Relaxed structures from a DFT study of Mo on Cu's site in Cu2O (Pn-3m)

They can include metastable forms and reference structures, such as a clean host or a free molecule. Learned potentials proposed many of the starting structures, and made any amorphous part.

A periodic cell (Cu35MoO18, charge +3, atomic moments summing to 1.8 μB), relaxed in r2SCAN:
54
Lattice="0 -4.2466 -8.4931 -8.4931 0 4.2466 -4.2466 8.4931 0" pbc="T T T"
Mo -4.249 4.087 -8.327
O -3.235 1.083 -7.467
Cu -4.198 -2.164 -6.475
Cu -2.147 0.037 -6.413
Cu -4.249 2.171 -6.374
Cu -6.287 4.211 -6.427
O -1.084 -1.068 -5.393
O -5.214 -1.03 -5.444
O -5.241 3.254 -5.261
O -9.523 3.228 -5.227
Cu -4.228 0.062 -4.35
Cu -6.236 -2.025 -4.292
Cu -2.075 -2.095 -4.244
Cu -8.473 0.002 -4.233
Cu -10.676 2.213 -4.215
Cu -6.35 2.193 -4.239
Cu -2.149 2.177 -4.245
Cu -8.439 4.302 -4.19
Cu -4.161 4.271 -4.165
O -7.335 -3.101 -3.268
O -7.451 1.133 -3.212
O -3.25 1.128 -3.225
O -7.338 5.345 -3.146
Cu -8.445 -2.083 -2.184
Cu -4.239 -2.103 -2.17
Cu -6.43 0.001 -2.185
Cu -2.206 -0.004 -2.229
Cu -8.502 2.15 -2.1
Cu -4.317 2.132 -2.12
Cu -10.588 4.301 -2.136
Cu -4.23 6.37 -2.09
Cu -6.341 4.265 -2.044
O -5.396 -1.108 -1.146
O -9.564 3.22 -1.052
O -5.375 7.469 -1.133
O -5.367 3.121 -0.993
Cu -4.287 -0.093 -0.086
Cu -8.54 -0.039 -0.03
Cu -2.066 1.973 0.02
Cu -4.304 4.225 0.012
Cu -8.504 4.293 0.006
Cu -10.627 6.305 -0.032
Cu -6.399 6.389 -0.017
Cu -6.432 2.053 0.058
O -3.201 0.918 1.008
O -7.479 0.951 1.098
O -7.452 5.354 1.085
O -11.588 5.302 1.172
Cu -6.347 4.275 2.072
Cu -6.428 -0.036 2.226
Cu -8.487 2.011 2.196
Cu -10.545 4.18 2.193
Cu -8.495 6.384 2.193
O -9.508 3.097 3.266

A periodic cell (Cu35MoO18, charge +1), relaxed in r2SCAN:
54
Lattice="0 -4.2466 -8.4931 -8.4931 0 4.2466 -4.2466 8.4931 0" pbc="T T T"
Mo -4.269 4.188 -8.44
O -3.213 1.04 -7.416
Cu -6.264 4.2 -6.458
Cu -4.212 -2.141 -6.42
Cu -4.261 2.234 -6.441
Cu -2.149 0.002 -6.348
O -5.231 -1.017 -5.389
O -1.071 -1.085 -5.33
O -9.557 3.211 -5.235
O -5.302 3.196 -5.238
Cu -6.296 -2.055 -4.314
Cu -4.221 0.045 -4.283
Cu -2.102 -2.109 -4.221
Cu -8.491 -0.018 -4.219
Cu -6.388 2.134 -4.222
Cu -10.741 2.238 -4.196
Cu -2.136 2.153 -4.237
Cu -8.477 4.278 -4.201
Cu -4.227 4.255 -4.192
O -7.356 -3.113 -3.24
O -7.462 1.078 -3.172
O -3.219 1.121 -3.183
O -7.394 5.331 -3.15
Cu -8.553 -2.181 -2.163
Cu -6.397 -0.006 -2.153
Cu -10.69 4.161 -2.163
Cu -4.251 -2.113 -2.135
Cu -2.148 0.066 -2.133
Cu -8.51 2.131 -2.096
Cu -4.288 2.146 -2.107
Cu -6.38 4.247 -2.072
Cu -4.153 6.382 -2.074
O -5.362 -1.093 -1.099
O -9.57 3.199 -1.054
O -5.377 7.399 -1.119
O -5.352 3.162 -1.013
Cu -4.267 -0.07 -0.037
Cu -8.505 -0.032 -0.016
Cu -2.024 1.942 0.012
Cu -4.282 4.231 0.023
Cu -8.509 4.258 0.015
Cu -10.616 6.312 -0.025
Cu -6.405 2.106 0.059
Cu -6.358 6.399 0.111
O -3.208 0.968 1.046
O -7.46 1.008 1.078
O -11.619 5.284 1.109
O -7.479 5.324 1.109
Cu -10.558 4.198 2.145
Cu -6.371 4.268 2.118
Cu -8.503 1.987 2.241
Cu -8.527 6.38 2.187
Cu -6.486 -0.009 2.268
O -9.541 3.137 3.242

A periodic cell (Cu35MoO18, charge +1, atomic moments summing to 1.9 μB), relaxed in r2SCAN:
54
Lattice="0 -4.2466 -8.4931 -8.4931 0 4.2466 -4.2466 8.4931 0" pbc="T T T"
Mo -4.305 4.173 -8.411
O -3.177 1.028 -7.419
Cu -4.223 -2.134 -6.417
Cu -2.107 -0.032 -6.381
Cu -4.232 2.193 -6.407
Cu -6.283 4.19 -6.42
O -5.209 -0.973 -5.401
O -1.041 -1.102 -5.337
O -9.54 3.215 -5.257
O -5.287 3.168 -5.226
Cu -6.258 -2.019 -4.326
Cu -4.196 0.079 -4.293
Cu -2.076 -2.138 -4.247
Cu -8.535 0.011 -4.231
Cu -6.381 2.122 -4.196
Cu -10.692 2.192 -4.229
Cu -8.456 4.255 -4.204
Cu -4.218 4.256 -4.211
O -7.343 -3.087 -3.294
O -7.483 1.069 -3.171
O -3.2 1.142 -3.181
O -7.37 5.314 -3.171
Cu -8.551 -2.201 -2.192
Cu -4.218 -2.104 -2.181
Cu -6.399 0 -2.154
Cu -10.669 4.202 -2.21
Cu -2.151 0.053 -2.142
Cu -8.515 2.142 -2.1
Cu -4.282 2.153 -2.102
Cu -6.375 4.239 -2.073
Cu -4.113 6.399 -2.114
O -5.365 7.373 -1.164
O -5.323 -1.083 -1.138
O -9.579 3.229 -1.076
O -5.339 3.173 -1.006
Cu -8.492 -0.037 -0.022
Cu -4.275 -0.046 -0.043
Cu -2.089 2.001 0.023
Cu -6.421 2.097 0.02
Cu -10.637 2.187 -0.003
Cu -4.241 4.216 0.025
Cu -8.51 4.272 0.003
Cu -10.585 6.351 -0.044
Cu -6.319 6.424 0.119
O -7.471 1.025 1.074
O -3.221 0.97 1.061
O -11.597 5.3 1.059
O -7.465 5.338 1.08
Cu -10.575 4.214 2.131
Cu -6.358 4.282 2.084
Cu -6.432 0.002 2.207
Cu -8.526 2.063 2.168
Cu -8.503 6.384 2.176
O -9.567 3.151 3.231

A periodic cell (Cu35MoO18, charge -1), relaxed in r2SCAN:
54
Lattice="0 -4.2466 -8.4931 -8.4931 0 4.2466 -4.2466 8.4931 0" pbc="T T T"
O -3.224 0.931 -7.379
Cu -6.307 0.056 -6.385
Cu -6.274 4.194 -6.377
Cu -4.308 -2.115 -6.313
Cu -2.134 -0.061 -6.291
Cu -4.228 2.166 -6.341
O -9.57 3.023 -5.364
O -5.29 -0.973 -5.255
O -1.004 -1.011 -5.191
O -5.402 3.043 -5.156
Cu -6.569 -2.222 -4.628
Cu -8.623 -0.122 -4.285
Cu -8.557 4.159 -4.321
Cu -4.321 4.232 -4.26
Cu -2.124 -2.091 -4.215
Cu -4.192 0.037 -4.186
Cu -6.502 1.977 -4.171
Cu -10.697 2.09 -4.201
Mo -8.257 -4.014 -3.945
O -7.521 5.298 -3.292
O -7.57 0.881 -3.152
O -3.101 1.073 -3.12
O -7.14 -2.96 -2.885
Cu -8.947 -2.279 -2.248
Cu -4.161 -2.069 -2.153
Cu -4.231 2.156 -2.156
Cu -10.728 3.775 -2.247
Cu -6.445 4.261 -2.227
Cu -4.133 6.51 -2.153
Cu -6.334 0.037 -2.091
Cu -8.501 2.051 -2.076
Cu -1.976 0.133 -2.002
O -5.331 3.257 -1.176
O -5.21 -1.019 -1.09
O -9.444 3.197 -0.984
O -5.051 7.611 -0.986
Cu -6.34 2.202 -0.054
Cu -4.226 0.038 0.029
Cu -8.394 0.074 0.02
Cu -10.543 2.14 0.048
Cu -2.107 2.068 0.038
Cu -4.251 4.212 -0.041
Cu -8.359 4.315 -0.021
Cu -10.535 6.465 0.006
Cu -6.129 6.572 0.118
O -11.731 5.409 0.916
O -7.264 5.401 0.981
O -7.341 1.15 1.057
O -3.241 1.054 1.161
Cu -10.724 4.312 2
Cu -8.439 6.333 2.043
Cu -6.371 0.031 2.216
Cu -8.481 2.16 2.153
O -9.732 3.207 3.058

A periodic cell (Cu35MoO18, atomic moments summing to 0.9 μB), relaxed in r2SCAN:
54
Lattice="0 -4.2466 -8.4931 -8.4931 0 4.2466 -4.2466 8.4931 0" pbc="T T T"
O -3.191 0.935 -7.387
Cu -4.244 2.118 -6.368
Cu -6.312 4.209 -6.353
Cu -4.329 -2.075 -6.329
Cu -2.112 -0.065 -6.289
O -5.336 -0.941 -5.29
O -9.592 3.082 -5.325
O -0.981 -1.025 -5.198
O -5.401 3.038 -5.21
Cu -6.589 -2.166 -4.61
Cu -8.609 -0.072 -4.262
Cu -8.53 4.176 -4.292
Cu -4.294 4.192 -4.293
Cu -2.109 -2.09 -4.216
Cu -4.209 0.017 -4.202
Cu -6.495 2.008 -4.17
Cu -10.641 2.061 -4.185
Mo -8.29 -4.049 -3.963
O -7.488 5.304 -3.27
O -7.556 0.926 -3.124
O -3.113 1.023 -3.115
O -7.096 -3.01 -2.96
Cu -8.902 -2.291 -2.235
Cu -4.228 2.125 -2.157
Cu -10.79 3.791 -2.186
Cu -6.416 4.255 -2.213
Cu -4.138 6.459 -2.206
Cu -4.148 -2.067 -2.149
Cu -6.329 0.042 -2.085
Cu -1.969 0.087 -2.017
Cu -8.516 2.069 -2.04
O -5.31 3.237 -1.167
O -5.202 -1.016 -1.086
O -9.491 3.193 -0.958
O -5.029 7.56 -1.02
Cu -4.221 0.046 0.039
Cu -2.132 2.101 0.046
Cu -6.337 2.204 -0.039
Cu -4.233 4.207 -0.038
Cu -8.387 4.325 -0.025
Cu -10.523 6.439 -0.013
Cu -8.399 0.06 0.05
Cu -10.562 2.105 0.07
Cu -6.159 6.556 0.065
O -11.705 5.361 0.891
O -7.319 5.449 0.974
O -7.351 1.159 1.08
O -3.24 1.081 1.171
Cu -10.71 4.3 2.021
Cu -8.489 2.184 2.141
Cu -6.342 4.347 2.078
Cu -8.469 6.376 2.077
Cu -6.344 0.04 2.165
O -9.705 3.216 3.1

A periodic cell (Cu35MoO18, atomic moments summing to 2.7 μB), relaxed in r2SCAN:
54
Lattice="0 -4.2466 -8.4931 -8.4931 0 4.2466 -4.2466 8.4931 0" pbc="T T T"
O -3.174 1.066 -7.403
Cu -2.163 -0.041 -6.359
Cu -4.254 -2.098 -6.348
Cu -4.224 2.19 -6.34
Cu -6.281 4.236 -6.33
O -9.548 3.141 -5.353
O -5.352 -1.051 -5.31
O -1.141 -1.129 -5.293
O -5.36 3.116 -5.167
Cu -6.618 -2.335 -4.738
Cu -8.537 -0.067 -4.291
Cu -8.519 4.199 -4.256
Cu -2.196 -2.157 -4.207
Cu -4.308 0.008 -4.242
Cu -6.453 2.057 -4.16
Cu -2.112 2.111 -4.2
Cu -10.616 2.174 -4.199
Cu -4.246 4.21 -4.2
Mo -12.579 4.334 -4.042
O -3.252 1.083 -3.189
O -7.523 5.289 -3.158
O -7.531 0.963 -3.149
O -7.108 -2.975 -2.982
Cu -4.178 6.433 -2.181
Cu -4.192 -2.056 -2.07
Cu -6.371 0.033 -2.069
Cu -2.143 0.068 -2.139
Cu -8.509 2.079 -2.058
Cu -4.289 2.176 -2.137
Cu -10.727 3.995 -2.053
Cu -6.412 4.275 -2.113
Cu -8.423 -2.1 -2.033
O -5.207 7.558 -1.152
O -5.303 3.261 -1.065
O -5.237 -0.976 -1.026
O -9.475 3.169 -0.941
Cu -8.529 -0.031 -0.068
Cu -6.362 2.147 -0.055
Cu -2.052 2.104 0.031
Cu -8.386 4.298 0.025
Cu -4.208 4.268 0.003
Cu -10.555 6.433 0.007
Cu -4.179 0.066 0.058
Cu -6.19 6.545 0.052
O -7.423 1.03 0.935
O -11.645 5.343 1.007
O -7.3 5.42 1.011
O -3.122 1.098 1.147
Cu -8.488 2.09 2.044
Cu -6.376 -0.019 2.074
Cu -10.62 4.261 2.077
Cu -6.334 4.284 2.084
Cu -8.449 6.365 2.097
O -9.589 3.153 3.1

A periodic cell (Cu35MoO18, charge +2, atomic moments summing to 0.9 μB), relaxed in r2SCAN:
54
Lattice="0 -4.2466 -8.4931 -8.4931 0 4.2466 -4.2466 8.4931 0" pbc="T T T"
Mo -4.265 4.174 -8.406
O -3.234 1.07 -7.454
Cu -4.186 -2.163 -6.472
Cu -6.268 4.191 -6.455
Cu -2.165 0.019 -6.395
Cu -4.248 2.209 -6.41
O -1.083 -1.064 -5.376
O -5.21 -1.034 -5.444
O -5.246 3.234 -5.251
O -9.527 3.227 -5.225
Cu -6.246 -2.028 -4.303
Cu -4.232 0.056 -4.338
Cu -2.083 -2.091 -4.239
Cu -8.472 -0.001 -4.233
Cu -10.694 2.226 -4.211
Cu -6.346 2.171 -4.235
Cu -8.446 4.3 -4.188
Cu -4.165 4.258 -4.168
O -7.328 -3.089 -3.244
O -7.453 1.123 -3.206
O -3.249 1.131 -3.224
O -7.347 5.346 -3.147
Cu -8.475 -2.114 -2.16
Cu -4.241 -2.102 -2.163
Cu -6.423 0.002 -2.178
Cu -2.196 0.018 -2.218
Cu -10.596 4.258 -2.15
Cu -8.505 2.146 -2.103
Cu -4.31 2.133 -2.116
Cu -6.347 4.261 -2.057
Cu -4.207 6.366 -2.09
O -5.385 7.438 -1.152
O -5.39 -1.103 -1.138
O -5.364 3.132 -1
O -9.556 3.214 -1.047
Cu -4.284 -0.084 -0.081
Cu -8.532 -0.03 -0.027
Cu -2.038 1.944 0.005
Cu -10.64 2.176 0.002
Cu -4.3 4.229 0.01
Cu -8.498 4.283 0.012
Cu -10.622 6.31 -0.03
Cu -6.393 6.398 0.016
Cu -6.422 2.066 0.056
O -3.194 0.923 1.007
O -7.47 0.969 1.091
O -7.458 5.35 1.093
O -11.589 5.298 1.153
Cu -6.349 4.27 2.076
Cu -8.485 2.01 2.202
Cu -10.54 4.191 2.177
Cu -8.503 6.387 2.19
Cu -6.456 -0.028 2.259
O -9.512 3.112 3.254

A periodic cell (Cu35MoO18, charge +2, atomic moments summing to 2.7 μB), relaxed in r2SCAN:
54
Lattice="0 -4.2466 -8.4931 -8.4931 0 4.2466 -4.2466 8.4931 0" pbc="T T T"
Mo -4.29 4.074 -8.289
O -3.233 1.071 -7.457
Cu -4.208 -2.149 -6.448
Cu -2.148 0.029 -6.4
Cu -4.258 2.142 -6.359
Cu -6.314 4.199 -6.395
O -1.082 -1.058 -5.372
O -5.231 -1.014 -5.431
O -5.259 3.225 -5.253
O -9.544 3.211 -5.236
Cu -2.09 -2.104 -4.257
Cu -6.238 -2.035 -4.293
Cu -4.235 0.06 -4.328
Cu -8.486 0.006 -4.228
Cu -10.677 2.201 -4.206
Cu -6.369 2.174 -4.231
Cu -8.461 4.28 -4.199
Cu -4.165 4.251 -4.182
O -7.324 -3.067 -3.233
O -7.458 1.119 -3.197
O -3.243 1.134 -3.223
O -7.36 5.33 -3.17
Cu -8.428 -2.053 -2.154
Cu -4.231 -2.098 -2.176
Cu -6.415 0.009 -2.165
Cu -2.219 0.008 -2.208
Cu -4.223 6.338 -2.176
Cu -8.505 2.149 -2.099
Cu -4.311 2.136 -2.125
Cu -10.588 4.321 -2.112
Cu -6.362 4.25 -2.07
O -5.36 7.423 -1.209
O -5.363 -1.088 -1.133
O -5.365 3.134 -1.008
O -9.557 3.227 -1.049
Cu -4.266 -0.078 -0.06
Cu -6.381 6.37 -0.069
Cu -8.525 -0.027 -0.024
Cu -2.066 1.977 0.029
Cu -10.635 2.179 -0.001
Cu -4.299 4.224 0.006
Cu -8.491 4.309 -0.001
Cu -10.604 6.319 -0.035
Cu -6.419 2.067 0.052
O -3.196 0.94 1.04
O -7.467 0.975 1.096
O -11.565 5.275 1.126
O -7.436 5.378 1.071
Cu -6.352 4.287 2.068
Cu -6.427 -0.027 2.222
Cu -8.485 2.026 2.191
Cu -10.54 4.177 2.181
Cu -8.5 6.386 2.186
O -9.515 3.1 3.265

A periodic cell (Cu35MoO18, charge +1, atomic moments summing to 1.9 μB), relaxed in r2SCAN:
54
Lattice="0 -4.2466 -8.4931 -8.4931 0 4.2466 -4.2466 8.4931 0" pbc="T T T"
Mo -4.235 4.306 -8.294
O -3.301 0.966 -7.494
Cu -4.246 -2.105 -6.458
Cu -2.186 -0.029 -6.431
Cu -4.346 2.112 -6.425
Cu -6.276 4.224 -6.432
O -5.288 -0.99 -5.437
O -1.046 -1.008 -5.368
O -5.407 3.087 -5.238
O -9.546 3.172 -5.199
Cu -6.306 -2.087 -4.374
Cu -2.071 -2.059 -4.275
Cu -4.234 0.013 -4.313
Cu -4.263 4.168 -4.289
Cu -8.563 0.031 -4.221
Cu -10.717 2.147 -4.195
Cu -6.471 2.068 -4.159
Cu -8.451 4.274 -4.216
O -3.189 1.043 -3.207
O -7.36 5.364 -3.215
O -7.218 -3.078 -3.126
O -7.531 1.023 -3.08
Cu -4.152 -2.067 -2.152
Cu -4.311 2.062 -2.174
Cu -10.913 3.803 -2.161
Cu -4.19 6.382 -2.19
Cu -8.505 -2.151 -2.144
Cu -6.399 -0.026 -2.088
Cu -2.081 0.037 -2.141
Cu -6.404 4.232 -2.135
Cu -8.54 2.132 -2.02
O -5.286 -1.094 -1.092
O -5.407 3.086 -1.111
O -5.205 7.478 -1.111
O -9.558 3.249 -0.983
Cu -4.341 4.151 -0.065
Cu -8.507 0.011 0.019
Cu -4.231 -0.018 -0.038
Cu -10.618 2.142 0.023
Cu -6.427 2.072 0.037
Cu -2.054 2.076 0.003
Cu -8.482 4.337 0.017
Cu -10.606 6.35 -0.041
Cu -6.304 6.497 0.025
O -3.181 1.034 1.037
O -11.695 5.281 0.97
O -7.427 5.443 1.038
O -7.45 1.02 1.147
Cu -10.646 4.246 2.069
Cu -6.392 4.32 2.056
Cu -8.477 2.122 2.208
Cu -8.5 6.404 2.18
Cu -6.407 0.011 2.286
O -9.588 3.234 3.17

A periodic cell (Cu35MoO18, atomic moments summing to 2.7 μB), relaxed in r2SCAN:
54
Lattice="0 -4.2466 -8.4931 -8.4931 0 4.2466 -4.2466 8.4931 0" pbc="T T T"
O -2.894 0.93 -7.251
Cu -6.336 4.268 -6.53
Cu -4.319 -2.071 -6.436
Cu -4.037 2.033 -6.263
Cu -1.915 -0.175 -6.218
O -5.211 3.243 -5.459
O -5.376 -0.982 -5.377
O -9.636 3.151 -5.412
O -0.918 -1.282 -5.179
Cu -6.412 -2.129 -4.368
Cu -6.287 2.203 -4.372
Cu -8.432 0.072 -4.292
Cu -4.311 0.078 -4.292
Cu -8.63 4.236 -4.307
Cu -4.222 4.261 -4.252
Cu -10.421 2.022 -4.161
Cu -2.137 2.147 -4.236
Cu -2.134 -2.198 -4.142
O -7.425 -3.277 -3.324
O -7.37 1.19 -3.26
O -3.224 1.078 -3.188
O -7.59 5.278 -3.194
Cu -4.565 6.693 -2.286
Cu -6.417 0.038 -2.182
Cu -4.221 2.244 -2.157
Cu -10.61 4.213 -2.158
Cu -8.456 -2.284 -2.149
Cu -1.966 0.094 -2.109
Cu -8.452 2.21 -2.144
Cu -6.392 4.353 -2.121
Cu -8.607 6.356 -2.086
O -5.493 -1.095 -1.065
O -5.205 3.383 -1.084
O -9.524 3.221 -1.02
Cu -6.597 6.719 -0.493
Mo -0.224 -0.091 -0.244
O -4.586 6.555 -0.188
Cu -4.304 -0.065 -0.072
Cu -6.282 2.272 -0.075
Cu -2.126 2.083 -0.043
Cu -8.434 4.352 -0.039
Cu -8.467 -0.023 0.057
Cu -4.049 4.238 0.107
Cu -10.777 6.342 0.057
O -7.385 1.202 0.94
O -7.332 5.5 0.894
O -3.292 1.066 1.006
O -11.829 5.349 1.203
Cu -6.349 4.388 1.998
Cu -8.483 6.422 2.007
Cu -6.509 0.01 2.081
Cu -8.489 2.159 2.078
Cu -10.675 4.298 2.201
O -9.526 3.209 3.191

A periodic cell (Cu35MoO18, atomic moments summing to 0.9 μB), relaxed in r2SCAN:
54
Lattice="0 -4.2466 -8.4931 -8.4931 0 4.2466 -4.2466 8.4931 0" pbc="T T T"
O -2.869 0.949 -7.3
Cu -4.318 -2.043 -6.366
Cu -6.356 4.281 -6.437
Cu -1.85 -0.163 -6.3
Cu -3.981 2.008 -6.177
O -5.206 3.234 -5.407
O -9.611 3.265 -5.376
O -5.357 -0.931 -5.316
O -0.847 -1.264 -5.243
Cu -6.462 -2.114 -4.425
Cu -8.463 0.032 -4.335
Cu -6.299 2.204 -4.344
Cu -8.565 4.324 -4.283
Cu -4.22 4.288 -4.251
Cu -2.046 -2.155 -4.157
Cu -4.235 0.081 -4.243
Cu -10.485 2.112 -4.216
O -7.517 -3.328 -3.492
O -7.415 1.167 -3.302
O -7.5 5.342 -3.172
O -3.093 1.015 -3.135
Cu -8.508 -2.314 -2.275
Cu -10.673 4.184 -2.313
Cu -4.23 6.902 -2.343
Cu -6.421 0.06 -2.222
Cu -8.483 2.185 -2.182
Cu -4.317 -2.087 -2.103
Cu -4.135 2.181 -2.147
Cu -6.336 4.336 -2.142
Cu -1.939 -0.011 -1.962
O -5.46 -1.036 -1.104
O -9.614 3.214 -1.136
O -5.131 3.368 -1.132
Cu -6.816 6.711 -0.297
Cu -8.402 0.064 -0.089
Cu -6.235 2.307 -0.112
Cu -8.582 4.296 -0.058
Mo -4.494 8.092 -0.148
Cu -4.325 0.009 -0.047
Cu -2.115 2.021 -0.041
Cu -10.61 2.111 -0.017
Cu -10.729 6.379 0.007
Cu -3.973 4.212 0.055
O -4.971 6.468 0.316
O -7.365 1.259 0.883
O -7.513 5.368 0.977
O -3.292 1.085 1.082
O -11.776 5.375 1.148
Cu -6.475 0.08 2.042
Cu -8.501 2.174 2.011
Cu -6.451 4.331 2.076
Cu -8.569 6.408 2.068
Cu -10.66 4.292 2.164
O -9.558 3.162 3.159

A periodic cell (Cu35MoO18, charge -1), relaxed in r2SCAN:
54
Lattice="0 -4.2466 -8.4931 -8.4931 0 4.2466 -4.2466 8.4931 0" pbc="T T T"
O -3.09 1.052 -7.391
Cu -6.393 4.289 -6.557
Cu -4.314 2.105 -6.493
Cu -4.289 -2.082 -6.383
Cu -6.433 -0.024 -6.269
Cu -2.024 0.003 -6.342
O -5.404 3.17 -5.443
O -5.424 -1.175 -5.252
O -0.963 -1.053 -5.273
O -9.537 3.351 -5.282
Cu -6.604 -2.284 -4.359
Cu -2.131 -2.07 -4.286
Cu -4.32 -0.063 -4.295
Cu -6.356 2.122 -4.28
Cu -10.724 2.259 -4.302
Cu -4.391 4.219 -4.329
Cu -8.436 0.141 -4.21
Cu -8.448 4.338 -4.22
O -3.209 1.04 -3.358
O -7.597 -3.384 -3.222
O -7.423 5.418 -3.155
O -7.304 1.069 -3.102
Cu -4.181 2.16 -2.275
Cu -8.594 -2.237 -2.152
Cu -1.802 0.529 -2.183
Cu -10.661 4.167 -2.16
Cu -6.338 4.287 -2.199
Cu -8.371 2.17 -2.09
Cu -6.277 -0.015 -2.042
Cu -8.528 6.333 -2.026
O -5.625 7.268 -1.255
O -5.131 3.319 -1.213
O -9.495 3.232 -1.088
O -5.32 -1.121 -0.936
Mo -0.232 -0.117 -0.282
Cu -6.21 2.278 -0.158
Cu -10.579 2.128 -0.087
Cu -2.003 2.152 -0.132
Cu -8.411 0.099 0.006
Cu -4.091 4.279 -0.045
Cu -10.729 6.303 0.007
Cu -4.306 0.06 0.062
Cu -8.502 4.281 0.058
Cu -6.456 6.436 0.168
O -7.315 1.305 0.892
O -3.208 1.229 0.971
O -11.862 5.262 1.012
O -7.497 5.313 1.203
Cu -6.46 0.166 2.146
Cu -8.452 2.206 2.123
Cu -10.657 4.38 2.096
Cu -12.311 6.74 2.146
Cu -8.492 6.484 2.212
O -9.497 3.437 3.151

A periodic cell (Cu35MoO18, charge -1), relaxed in r2SCAN:
54
Lattice="0 -4.2466 -8.4931 -8.4931 0 4.2466 -4.2466 8.4931 0" pbc="T T T"
O -3.097 1.047 -7.314
Cu -6.324 4.251 -6.375
Cu -4.337 -2.04 -6.266
Cu -2.087 -0.066 -6.284
Cu -4.245 2.177 -6.348
O -9.526 3.183 -5.375
O -1.038 -1.155 -5.24
O -5.425 -1.001 -5.219
O -5.373 3.127 -5.182
Cu -6.685 -2.232 -4.597
Cu -2.178 -2.19 -4.25
Cu -8.564 -0.057 -4.312
Cu -2.127 2.102 -4.252
Cu -10.691 2.206 -4.252
Cu -8.493 4.2 -4.27
Cu -4.319 0.025 -4.173
Cu -6.426 2.039 -4.158
Cu -4.304 4.256 -4.222
O -7.428 -3.233 -3.177
O -7.481 0.898 -3.17
O -3.209 1.091 -3.166
O -7.495 5.274 -3.166
Cu -8.753 -2.302 -2.238
Cu -10.697 4.005 -2.239
Cu -6.396 4.213 -2.153
Cu -6.299 0.016 -2.082
Cu -8.5 2.016 -2.125
Cu -4.232 2.198 -2.111
Cu -8.479 6.376 -2.099
Cu -3.885 6.576 -2.004
Cu -2.046 0.306 -1.937
O -5.428 7.303 -1.159
O -9.554 3.116 -1.103
O -5.23 3.324 -1.059
O -5.173 -0.981 -1.029
Mo -0.095 -0.059 -0.07
Cu -8.444 -0.004 -0.053
Cu -6.318 2.21 -0.084
Cu -8.51 4.226 -0.075
Cu -2.045 2.079 0.011
Cu -10.543 6.457 -0.033
Cu -4.184 0.104 0.087
Cu -4.17 4.311 0.071
Cu -6.214 6.566 0.422
O -7.402 1.145 0.922
O -11.709 5.421 0.921
O -7.454 5.275 0.998
O -3.223 1.195 1.204
Cu -10.671 4.365 2.008
Cu -8.57 2.075 2.084
Cu -6.439 4.254 2.131
Cu -8.467 6.371 2.071
Cu -6.457 0.06 2.153
O -9.674 3.267 3.059

A periodic cell (Cu35MoO18, charge +1, atomic moments summing to 1.9 μB), relaxed in r2SCAN:
54
Lattice="0 -4.2466 -8.4931 -8.4931 0 4.2466 -4.2466 8.4931 0" pbc="T T T"
O -2.982 0.96 -7.286
Cu -4.277 -2.053 -6.43
Cu -1.929 -0.148 -6.311
Cu -6.34 4.316 -6.31
Cu -4.047 2.034 -6.134
O -5.304 -0.901 -5.406
O -9.633 3.143 -5.401
O -0.889 -1.247 -5.286
O -5.181 3.29 -5.279
Cu -6.357 -2.055 -4.43
Cu -2.103 -2.179 -4.25
Cu -8.462 0.011 -4.329
Cu -4.236 0.115 -4.273
Cu -6.29 2.204 -4.287
Cu -8.586 4.235 -4.338
Cu -10.515 2.033 -4.208
Cu -2.135 2.145 -4.246
Cu -4.2 4.346 -4.126
O -7.396 -3.252 -3.461
O -7.399 1.116 -3.287
O -7.542 5.305 -3.261
O -3.15 1.077 -3.119
Cu -8.455 -2.253 -2.286
Cu -10.591 4.221 -2.276
Cu -4.566 6.763 -2.318
Cu -4.343 -2.146 -2.15
Cu -6.39 0.006 -2.214
Cu -8.479 2.144 -2.186
Cu -6.363 4.375 -2.163
Cu -1.921 0.035 -2.084
Cu -4.191 2.238 -2.125
O -5.419 -1.088 -1.091
O -9.571 3.195 -1.11
O -5.234 3.365 -1.092
Cu -6.601 6.516 -0.621
Mo -4.463 8.33 -0.168
Cu -8.425 0.012 -0.073
Cu -6.29 2.246 -0.069
Cu -8.498 4.311 -0.097
Cu -4.259 -0.081 -0.043
Cu -2.091 1.979 -0.029
Cu -4.073 4.207 0.086
Cu -10.714 6.404 0.074
O -4.957 6.79 0.471
O -7.391 1.166 0.943
O -7.409 5.443 0.862
O -3.252 1.01 1.074
O -11.775 5.467 1.266
Cu -8.505 2.157 2.026
Cu -6.378 4.383 1.978
Cu -8.531 6.378 1.993
Cu -6.526 -0.035 2.078
Cu -10.677 4.316 2.228
O -9.565 3.142 3.168

A periodic cell (Cu35MoO18, charge +1), relaxed in r2SCAN:
54
Lattice="0 -4.2466 -8.4931 -8.4931 0 4.2466 -4.2466 8.4931 0" pbc="T T T"
O -3.013 1.013 -7.334
Cu -4.287 -2.05 -6.434
Cu -1.947 -0.088 -6.353
Cu -6.348 4.333 -6.335
Cu -4.068 2.02 -6.094
O -5.325 -0.905 -5.411
O -9.588 3.192 -5.372
O -0.894 -1.185 -5.326
O -5.221 3.299 -5.274
Cu -6.38 -2.05 -4.417
Cu -8.471 0.012 -4.328
Cu -4.239 0.091 -4.277
Cu -6.321 2.224 -4.27
Cu -8.536 4.274 -4.298
Cu -2.043 -2.134 -4.237
Cu -10.591 2.133 -4.242
Cu -2.154 2.097 -4.245
Cu -4.194 4.332 -4.156
O -7.431 -3.258 -3.474
O -7.431 1.133 -3.283
O -7.466 5.338 -3.237
O -3.121 0.991 -3.109
Cu -8.448 -2.216 -2.301
Cu -10.628 4.222 -2.288
Cu -4.295 6.852 -2.258
Cu -4.323 -2.136 -2.166
Cu -6.417 0.002 -2.236
Cu -8.507 2.147 -2.172
Cu -4.167 2.17 -2.147
Cu -6.337 4.353 -2.141
Cu -1.855 0.039 -2.004
O -5.424 -1.085 -1.131
O -9.631 3.178 -1.12
O -5.194 3.318 -1.115
Cu -6.671 6.54 -0.576
Cu -4.25 -0.088 -0.09
Cu -8.419 0.04 -0.08
Cu -6.289 2.253 -0.083
Cu -8.554 4.271 -0.09
Mo -4.45 8.208 -0.124
Cu -2.076 1.934 -0.03
Cu -10.682 6.385 0.038
Cu -4.07 4.207 0.058
O -5.106 6.777 0.574
O -7.37 1.179 0.943
O -7.476 5.398 0.872
O -3.273 1.007 1.066
O -11.732 5.425 1.216
Cu -8.491 2.151 2.037
Cu -6.437 4.352 1.983
Cu -8.55 6.369 2.01
Cu -6.45 0.015 2.078
Cu -10.653 4.279 2.195
O -9.563 3.13 3.182
